Relaxed structures: NbRh3

In NbRh3, every Rh atom was replaced by Ni, Cd or Pt. Each began in the structure of NbRh3, and the atoms and the lattice relaxed within its symmetry.

NbRh3 (Pm-3m), relaxed in AM05 (VASP):
{"group": "Pm-3m", "cell": {"a": 3.843}, "sites": [["Nb", "1a", 0, 0, 0], ["Rh", "3c", 0, 0.5, 0.5]]}

NbRh3 (Pm-3m), relaxed in optPBE-vdW (VASP):
{"group": "Pm-3m", "cell": {"a": 3.901}, "sites": [["Nb", "1a", 0, 0, 0], ["Rh", "3c", 0, 0.5, 0.5]]}

NbNi3 (Pm-3m), spin-polarized, relaxed in AM05 (VASP):
{"group": "Pm-3m", "cell": {"a": 3.639}, "sites": [["Nb", "1a", 0, 0, 0], ["Ni", "3c", 0, 0.5, 0.5]]}

NbNi3 (Pm-3m), spin-polarized, relaxed in optPBE-vdW (VASP):
{"group": "Pm-3m", "cell": {"a": 3.694}, "sites": [["Nb", "1a", 0, 0, 0], ["Ni", "3c", 0, 0.5, 0.5]]}

NbCd3 (Pm-3m), relaxed in AM05 (VASP):
{"group": "Pm-3m", "cell": {"a": 4.241}, "sites": [["Cd", "3c", 0, 0.5, 0.5], ["Nb", "1a", 0, 0, 0]]}

NbPt3 (Pm-3m), relaxed in optPBE-vdW (VASP):
{"group": "Pm-3m", "cell": {"a": 4.014}, "sites": [["Nb", "1a", 0, 0, 0], ["Pt", "3c", 0, 0.5, 0.5]]}

NbPt3 (Pm-3m), held on the lattice of NbRh3, relaxed in r2SCAN (our DFT code):
{"group": "Pm-3m", "cell": {"a": 3.866}, "sites": [["Nb", "1a", 0, 0, 0], ["Pt", "3c", 0, 0.5, 0.5]]}

NbPt3 (Pm-3m), held on the lattice of NbRh3, relaxed in PBEsol (our DFT code):
{"group": "Pm-3m", "cell": {"a": 3.845}, "sites": [["Nb", "1a", 0, 0, 0], ["Pt", "3c", 0, 0.5, 0.5]]}

NbPt3 (Pm-3m), held on the lattice of NbRh3, relaxed in AM05 (VASP):
{"group": "Pm-3m", "cell": {"a": 3.843}, "sites": [["Nb", "1a", 0, 0, 0], ["Pt", "3c", 0, 0.5, 0.5]]}

NbPt3 (Pm-3m), held on the lattice of NbRh3, relaxed in optPBE-vdW (VASP):
{"group": "Pm-3m", "cell": {"a": 3.901}, "sites": [["Nb", "1a", 0, 0, 0], ["Pt", "3c", 0, 0.5, 0.5]]}

NbPt3 (Pm-3m), held on the lattice of NbRh3, relaxed in HSE06 (our DFT code):
{"group": "Pm-3m", "cell": {"a": 3.845}, "sites": [["Nb", "1a", 0, 0, 0], ["Pt", "3c", 0, 0.5, 0.5]]}
